Relaxed structures: BaCaRu2O8

One point defect at a time was put into BaCaRu2O8: O vacancy (3-fold site); Ru interstitial; H interstitial. The perfect cell has 36 atoms. Its lattice was held, and the atoms relaxed.

BaCaRu2O8 (R-3), spin-polarized, relaxed in r2SCAN:
{"group": "R-3", "cell": {"a": 5.374, "c": 22.226}, "sites": [["Ba", "3a", 0, 0, 0], ["Ca", "3b", 0, 0, 0.5], ["O", "6c", 0, 0, 0.3262], ["O", "18f", 0.0028, 0.3575, 0.4387], ["Ru", "6c", 0, 0, 0.2465]]}

BaCaRu2O8 (R-3), spin-polarized, relaxed in PBEsol:
{"group": "R-3", "cell": {"a": 5.335, "c": 22.072}, "sites": [["Ba", "3a", 0, 0, 0], ["Ca", "3b", 0, 0, 0.5], ["O", "6c", 0, 0, 0.3272], ["O", "18f", 0.0008, 0.6443, 0.5617], ["Ru", "6c", 0, 0, 0.2468]]}

A neutral O vacancy (3-fold site) in BaCaRu2O8 (R-3), 36-atom cell, spin-polarized, relaxed in r2SCAN:
35
Lattice="0 -3.1028 7.4088 0 9.3084 0 -8.0613 -4.6542 0" pbc="T T T"
O -3.013 1.661 0.069
Ba -7.925 4.452 0.125
O -5.274 -3.045 0.229
O -0.127 6.091 0.23
Ru -2.71 1.657 1.803
Ru -5.287 -3.047 2.006
Ru -0.034 6.084 2.004
O -1.73 0.217 2.168
O -1.917 3.178 2.226
O -4.384 4.777 2.345
O -6.999 -3.214 2.412
O -4.492 -1.516 2.405
O -7.165 -0.029 2.361
O -4.364 1.476 2.423
O -7.289 2.966 2.391
O -1.723 6.158 2.513
Ca -2.579 -1.293 3.694
Ca -0.1 2.977 3.732
Ca -5.374 3.149 3.733
O -3.472 -3.038 5.005
O -6.194 -1.553 5.019
O -1.02 1.246 5
O -6.378 1.455 5.028
O -3.39 3.237 4.998
O -3.72 0.16 5.089
O -0.877 4.785 5.082
O -6.192 -4.592 5.193
Ru -5.452 -0.001 5.41
Ru -2.62 4.779 5.411
Ru -7.896 -4.552 5.674
O -0.326 -0.726 7.128
O -5.515 -0.002 7.192
O -2.668 4.749 7.187
Ba -2.781 1.649 7.31
Ba -5.282 -3.059 7.394

A neutral O vacancy (3-fold site) in BaCaRu2O8 (R-3), 36-atom cell, spin-polarized, relaxed in PBEsol (doubtful):
35
Lattice="0 -3.0803 7.3574 0 9.2408 0 -8.0028 -4.6204 0" pbc="T T T"
O -3.013 1.669 0.051
Ba -7.901 4.352 0.127
O -5.184 -3.015 0.192
O -0.162 6.04 0.241
Ru -2.683 1.663 1.781
Ru -5.246 -3.017 1.967
Ru -0.042 6.019 2.016
O -1.708 0.221 2.156
O -1.886 3.183 2.202
O -7.1 -0.058 2.337
O -4.332 4.745 2.319
O -6.955 -3.209 2.372
O -4.465 -1.481 2.38
O -4.333 1.472 2.412
O -7.238 2.943 2.372
O -1.732 6.114 2.527
Ca -2.576 -1.266 3.672
Ca -0.085 2.936 3.705
Ca -5.345 3.14 3.7
O -3.454 -2.996 4.982
O -6.141 -1.553 4.986
O -1.011 1.242 5
O -6.354 1.463 4.994
O -3.373 3.205 4.959
O -0.848 4.738 5.045
O -3.682 0.184 5.078
O -6.128 -4.538 5.175
Ru -5.419 0.013 5.374
Ru -2.596 4.748 5.354
Ru -7.829 -4.531 5.653
O -0.33 -0.818 7.052
O -2.621 4.712 7.135
O -5.512 -0.016 7.157
Ba -5.231 -3.012 7.335
Ba -2.762 1.677 7.263

A neutral H interstitial in BaCaRu2O8 (R-3), 36-atom cell, spin-polarized, relaxed in r2SCAN:
37
Lattice="0 -3.1028 7.4088 0 9.3084 0 -8.0613 -4.6542 0" pbc="T T T"
Ba -5.291 -0.508 0.069
O -5.719 2.127 0.202
O -5.314 4.976 0.179
Ba -2.439 5.278 0.175
O -2.955 1.602 0.378
Ru -7.414 2.048 1.318
Ru -5.497 -3.922 1.906
O -4.404 -2.425 1.863
O -6.895 0.526 2.132
Ru -2.727 1.709 2.114
O -6.922 3.6 2.188
O -1.147 6.544 2.225
O -6.967 -3.029 2.32
O -1.796 0.213 2.403
O -1.824 3.163 2.491
O -4.4 4.436 2.931
O -4.21 1.13 2.961
H -1.039 6.09 3.077
Ca -7.742 -1.169 3.624
Ca -3.413 -1.107 3.748
Ca -5.612 2.715 3.987
O -1.254 4.977 4.604
O -5.718 -1.155 4.806
O -3.898 -3.074 4.983
O -1.254 -1.176 5.007
O -0.79 1.808 4.953
Ru -2.937 4.772 5.097
O -6.528 -4.766 5.167
O -3.685 3.175 5.201
Ru -0.207 0.203 5.36
O -6.669 1.211 5.433
O -3.799 0.384 5.771
Ru -5.476 0.078 6.139
O -2.724 -4.424 6.905
O -0.221 0.237 7.157
O -0.226 3.762 7.226
Ba -0.616 -2.777 7.257

A neutral H interstitial in BaCaRu2O8 (R-3), 36-atom cell, spin-polarized, relaxed in PBEsol (doubtful):
37
Lattice="0 -3.0803 7.3574 0 9.2408 0 -8.0028 -4.6204 0" pbc="T T T"
Ba -5.212 -0.637 0.128
Ba -2.451 5.382 0.143
O -5.646 2.057 0.224
O -5.166 4.814 0.245
O -3.009 1.473 0.369
Ru -7.278 2.071 1.306
O -4.257 -2.448 1.841
Ru -5.426 -3.945 1.971
O -6.8 0.536 2.118
Ru -2.701 1.628 2.089
O -6.767 3.593 2.17
O -1.047 6.55 2.157
O -6.85 -2.945 2.261
O -1.753 0.156 2.379
O -1.787 3.073 2.411
O -4.177 1.082 2.968
H -1.043 6.031 3.005
O -4.254 4.4 3.05
Ca -7.703 -1.165 3.596
Ca -3.498 -1.11 3.773
Ca -5.557 2.687 3.984
O -1.392 4.995 4.358
O -5.728 -1.02 4.78
O -0.794 1.827 4.911
Ru -3.064 4.751 4.916
O -4.044 -3.032 4.993
O -1.278 -1.155 4.965
O -6.509 -4.736 5.151
O -3.721 3.128 5.214
Ru -0.24 0.221 5.361
O -6.596 1.332 5.509
O -3.746 0.361 5.77
Ru -5.437 0.146 6.185
O -2.671 4.857 6.723
Ba -0.693 -2.793 7.111
O -0.256 0.255 7.147
O -0.164 3.784 7.149
